Relaxed structures: UCo

Films of UCo with (110) faces were cut to different thicknesses. Each has the bulk's composition, and bare surfaces. The in-plane lattice was held at the bulk's, and all atoms relaxed.

UCo (I213), relaxed in PBEsol:
{"group": "I2_13", "cell": {"a": 6.219}, "sites": [["Co", "8a", 0.0478, 0.4522, 0.5478], ["U", "8a", 0.215, 0.215, 0.215]]}

The (110) surface of UCo (I213), 4.4 Å film, spin-polarized, relaxed in PBEsol:
8
Lattice="5.3862 0 0 -1.7954 5.0782 0 0 0 15.8149" pbc="T T F"
U 2.834 3.99 6.644
U 1.004 0.912 6.815
Co 0.271 3.321 6.86
Co 3.661 1.518 7.136
Co 2.006 2.688 8.679
Co 4.836 0.092 8.955
U 0.525 5.059 9
U -0.774 2.733 9.171

The (110) surface of UCo (I213), 4.4 Å film, spin-polarized, relaxed in r2SCAN (doubtful):
8
Lattice="5.4206 0 0 -1.8069 5.1106 0 0 0 15.8149" pbc="T T F"
U 2.808 3.996 6.488
U 1.054 0.994 6.813
Co 0.232 3.301 6.847
Co 3.713 1.52 7.115
Co 2.002 2.73 8.7
U 2.393 0.048 9.002
Co 4.842 0.041 8.968
U -0.783 2.702 9.327

The (110) surface of UCo (I213), 8.8 Å film, spin-polarized, relaxed in PBEsol:
16
Lattice="5.3862 0 0 -1.7954 5.0782 0 0 0 20.2128" pbc="T T F"
U 2.931 4.023 6.593
U 0.974 0.984 6.824
Co 0.27 3.403 6.882
Co 3.716 1.591 7.246
Co 1.931 2.718 8.662
U 0.518 4.993 8.917
Co 3.051 5.018 9.021
U -0.856 2.685 9.381
U 1.021 1.357 10.832
Co 3.714 0.74 11.191
U 2.739 3.422 11.296
Co 0.123 3.996 11.551
Co 0.261 0.225 12.966
Co 1.323 2.659 13.33
U 4.194 2.516 13.389
U 2.816 0.296 13.62

The (110) surface of UCo (I213), 13.2 Å film, relaxed in PBEsol:
24
Lattice="5.3862 0 0 -1.7954 5.0782 0 0 0 24.6106" pbc="T T F"
U 2.956 4.067 6.605
U 0.97 0.995 6.823
Co 0.276 3.457 6.897
Co 3.728 1.601 7.267
Co 1.944 2.745 8.664
U 0.521 5.023 8.933
Co 3.071 5.035 9.05
U -0.823 2.682 9.356
U 1.036 1.377 10.851
Co 3.724 0.744 11.21
U 2.753 3.431 11.248
Co 0.138 4.004 11.624
Co 0.138 0.196 12.987
Co 1.255 2.489 13.401
U 4.112 2.47 13.363
U 2.749 0.167 13.76
U 2.802 3.927 15.255
Co 0.133 3.305 15.561
U 0.971 0.896 15.678
Co 3.736 1.478 15.947
Co 2.062 2.779 17.344
Co 4.963 0.143 17.714
U 0.615 5.054 17.788
U -0.742 2.874 18.006

The (110) surface of UCo (I213), 13.2 Å film, relaxed in r2SCAN:
24
Lattice="5.4206 0 0 -1.8069 5.1106 0 0 0 24.6106" pbc="T T F"
U 3.002 4.127 6.552
U 0.972 0.997 6.795
Co 0.269 3.519 6.889
Co 3.776 1.619 7.28
Co 1.95 2.756 8.646
U 0.535 5.034 8.916
Co 3.1 5.052 9.043
U -0.844 2.693 9.334
U 1.04 1.38 10.831
Co 3.736 0.746 11.208
U 2.763 3.447 11.246
Co 0.128 4.015 11.619
Co 0.128 0.182 12.991
Co 1.265 2.494 13.402
U 4.136 2.476 13.365
U 2.761 0.163 13.779
U 2.82 3.935 15.277
Co 0.116 3.329 15.568
U 0.954 0.905 15.694
Co 3.755 1.479 15.964
Co 2.075 2.822 17.33
Co 5.035 0.149 17.721
U 0.616 5.081 17.815
U -0.723 2.928 18.058
